Relaxed structures: BaSrTi2O6

In BaSrTi2O6, every Ba atom was replaced by Ca or Pb. Each began in the structure of BaSrTi2O6, and the atoms and the lattice relaxed within its symmetry.

SrPbTi2O6 (I4mm), held on the lattice of BaSrTi2O6, relaxed in PBEsol (GPAW):
{"group": "I4mm", "cell": {"a": 5.567, "c": 7.94}, "sites": [["O", "4b", 0, 0.5, 0.2225], ["O", "8c", 0.2472, 0.2472, 0.4761], ["Pb", "2a", 0, 0, 0.6854], ["Sr", "2a", 0, 0, 0.1998], ["Ti", "4b", 0, 0.5, 0.4527]]}
